Crystal record: Sc3CdAg2Sn3 (Amm2)

This crystal was modelled from ScAgSn (P-62m) by replacing 33.3% of the Ag by Cd in an ordered pattern.

How was it computed?
We optimised the atoms and lattice with plane-wave PBEsol in VASP, keeping the symmetry. For comparison we relaxed it with the machine-learned potential SevenNet-0.

Computing times, on virtual CPUs of a shared server
Method | k-points | One run
PBEsol (VASP) | 5×5×7 | not given
r2SCAN (GPAW) | 5×5×7 | 23 min on 8 CPUs
SevenNet-0 | n/a | under 1 s on 1 CPU
One run is the wall time to compute the 9-atom cell from scratch, at fixed geometry with those k-points, plus any analysis of its bands, orbitals and charges, which differs between methods.

The density of states is a broadened average over interpolated bands, and can be 20% or more from the value at the Fermi level itself. The orbitals' densities at the program's own Fermi level add up to more than the PBEsol density of states. Two such values in three are over 10% too low, and some by half.

What does the calculation predict?
Method | Formation energy (eV/atom) | Volume per atom (Å³) | Bulk modulus (GPa) | Density of states within 0.4 eV of E_F (states/eV per atom)
PBEsol | −0.477 | 21.16 | n/a | 0.48
SevenNet-0 | −0.463 | 22.36 | 74 | n/a

It has no band gap in PBEsol, and the states at the Fermi level are mainly Sc d.

What is known of its stability?
At 0 K, SevenNet-0 finds no imaginary vibration in a supercell of 18 atoms. Its PBEsol energy of mixing from ScAgSn and ScCdSn in the P-62m structure is −4 meV/atom.

Where are the atoms?
{"space_group": "Amm2 (No. 38)", "abc_angstrom": [4.339, 12.225, 7.181], "angles": [90, 90, 90], "sites": [["Sc", "2a", 0, 0, 0.5735], ["Sc", "4d", 0, 0.215, 0.2181], ["Cd", "2b", 0.5, 0, 0.242], ["Ag", "4e", 0.5, 0.376, 0.3751], ["Sn", "4e", 0.5, 0.3314, 0.0051], ["Sn", "2a", 0, 0, 0.9878]]}